Zr4H7O (P-43m)

Zr4H7O was modelled from ZrH2 (Fm-3m) by replacing 12.5% of the H by O in an ordered pattern.

GPAW relaxed the cell in PBE, with GPAW's PBE PAW data sets, plane waves to 800 eV, Gaussian smearing of 0.1 eV. A copy was also relaxed with the machine-learned potential MACE-MPA-0.

Computing times, on virtual CPUs of a shared server
Method | k-points | One run
PBE (GPAW) | 7×7×7 | 87 s on 2 CPUs
MACE-MPA-0 | n/a | under 1 s on 1 CPU
One run is the wall time to compute the 12-atom cell from scratch, at fixed geometry with those k-points, plus any analysis of its bands, orbitals and charges, which differs between methods.

The density of states is a broadened average over interpolated bands, and can be 20% or more from the value at the Fermi level itself. The orbitals' densities at the program's own Fermi level add up to more than the PBE density of states. Two such values in three are over 10% too low, and some by half.

Property | Method and value
Formation energy (eV/atom) | PBE gives −0.897, MACE-MPA-0 gives −0.944
Volume per atom (Å³) | PBE gives 9.58, MACE-MPA-0 gives 9.59
Bulk modulus (GPa) | MACE-MPA-0 gives 152
Density of states within 0.4 eV of E_F (states/eV per atom) | PBE gives 0.29

It has no band gap in PBE, and the states at the Fermi level are mainly Zr d.

At 0 K, MACE-MPA-0 finds no imaginary vibration at the zone centre. Its PBE energy of mixing from ZrH2 and ZrO2 in the Fm-3m structure is +29 meV/atom.

The crystal is cubic (P-43m). Its primitive cell in JSON:
{"lattice_angstrom": [[0.0, -4.8619, 0.0], [-4.8619, 0.0, 0.0], [0.0, 0.0, -4.8619]], "species": ["O", "H", "H", "H", "H", "H", "H", "H", "Zr", "Zr", "Zr", "Zr"], "fractional": [[0.25, 0.25, 0.25], [0.25, 0.75, 0.75], [0.75, 0.25, 0.75], [0.75, 0.75, 0.25], [0.75, 0.75, 0.75], [0.75, 0.25, 0.25], [0.25, 0.75, 0.25], [0.25, 0.25, 0.75], [0.9995, 0.9995, 0.9995], [0.9995, 0.5005, 0.5005], [0.5005, 0.9995, 0.5005], [0.5005, 0.5005, 0.9995]]}